Relaxed structures: K2PtCl6

Films of K2PtCl6 with (111) faces were cut to different thicknesses. Each has the bulk's composition, and bare surfaces. The in-plane lattice was held at the bulk's, and all atoms relaxed.

K2PtCl6 (Fm-3m), relaxed in PBE (Quantum ESPRESSO):
{"group": "Fm-3m", "cell": {"a": 9.98}, "sites": [["Cl", "24e", 0, 0, 0.2349], ["K", "8c", 0.25, 0.25, 0.25], ["Pt", "4a", 0, 0, 0]]}

The (111) surface of K2PtCl6 (Fm-3m), 5.8 Å film, relaxed in PBE (Quantum ESPRESSO):
9
Lattice="7.0572 0 0 -3.5286 6.1117 0 0 0 15.8864" pbc="T T F"
Cl -1.66 3.116 6.584
Cl 1.66 3.116 6.584
Cl 0 5.991 6.584
K 0 0 6.854
Pt 0 4.074 7.943
K 3.529 2.037 9.033
Cl 0 2.158 9.303
Cl -1.66 5.033 9.303
Cl 1.66 5.033 9.303

The (111) surface of K2PtCl6 (Fm-3m), 11.5 Å film, relaxed in PBE (Quantum ESPRESSO):
18
Lattice="7.0572 0 0 -3.5286 6.1117 0 0 0 21.6593" pbc="T T F"
Cl -1.667 3.112 6.585
Cl 1.667 3.112 6.585
Cl 0 5.999 6.585
K 0 0 6.827
Pt 0 4.074 7.921
K 3.529 2.037 9.332
Cl 0 2.167 9.297
Cl -1.652 5.028 9.297
Cl 1.652 5.028 9.297
K 0 4.074 12.327
Cl 1.877 1.083 12.363
Cl 5.181 1.083 12.363
Cl 3.529 3.945 12.363
Pt 3.529 2.037 13.738
K 0 0 14.832
Cl 3.529 0.112 15.074
Cl 1.861 3 15.074
Cl 5.196 3 15.074

The (111) surface of K2PtCl6 (Fm-3m), 17.3 Å film, relaxed in PBE (Quantum ESPRESSO):
27
Lattice="7.0572 0 0 -3.5286 6.1117 0 0 0 27.4321" pbc="T T F"
Cl -1.667 3.112 6.576
Cl 1.667 3.112 6.576
Cl 0 5.999 6.576
K 0 0 6.816
Pt 0 4.074 7.913
K 3.529 2.037 9.336
Cl 0 2.167 9.288
Cl -1.652 5.028 9.288
Cl 1.652 5.028 9.288
K 0 4.074 12.288
Cl 1.871 1.08 12.361
Cl 5.186 1.08 12.361
Cl 3.529 3.951 12.361
Pt 3.529 2.037 13.716
K 0 0 15.144
Cl 3.529 0.123 15.071
Cl 1.871 2.994 15.071
Cl 5.186 2.994 15.071
Cl 0 1.908 18.144
K 3.529 2.037 18.096
Cl -1.877 5.158 18.144
Cl 1.877 5.158 18.144
Pt 0 0 19.519
K 0 4.074 20.616
Cl 1.667 0.962 20.856
Cl 5.39 0.962 20.856
Cl 3.529 4.187 20.856
